Crystal record: Ta3Nb2WC6 (Cm)

Ta3Nb2WC6 was derived from Ta3Nb2WN6 (Cm; itself made from NbN by substitution) by replacing N by C.

Method
Structure relaxed by PBE in the program VASP. Relaxed separately: the machine-learned potential PET-OMat-S.

Computing times, on virtual CPUs of a shared server
Method | k-points | One run
PBE (VASP) | 10×6×10 | 3.1 min on 8 CPUs
PET-OMat-S | n/a | under 1 s on 1 CPU
One run is the wall time to compute the 12-atom cell from scratch, at fixed geometry with those k-points, plus any analysis of its bands, orbitals and charges, which differs between methods.

The density of states is a broadened average over interpolated bands, and can be 20% or more from the value at the Fermi level itself. The formation energy's elemental references include diamond-cubic C.

Structure
The crystal is monoclinic (Cm). Its primitive cell in POSCAR format:
Ta3Nb2WC6
1.0
0 3.0297 0
-1.4888 0 5.0316
9.0191 -1.5148 -0.0676
C Nb Ta W
6 2 3 1
Direct
0.5008 0.1704 0.0015
0.9993 0.6649 0.9987
0.1705 0.8402 0.341
0.3296 0.0018 0.6592
0.667 0.3293 0.334
0.8328 0.4938 0.6656
0.5835 0.9169 0.1671
0.4169 0.7505 0.8339
0.0833 0.4181 0.1666
0.2503 0.5803 0.5006
0.9161 0.2501 0.8322
0.7498 0.0837 0.4995

Properties
Method | Formation energy (eV/atom) | Volume per atom (Å³) | Bulk modulus (GPa) | Density of states within 0.4 eV of E_F (states/eV per atom)
PBE | −0.211 | 11.43 | n/a | 0.69
PET-OMat-S | −0.202 | 11.46 | 288 | n/a

It has no band gap in PBE, and the states at the Fermi level are mainly Ta d and Nb d.

Stability
At 0 K, PET-OMat-S finds no imaginary vibration in a supercell of 48 atoms.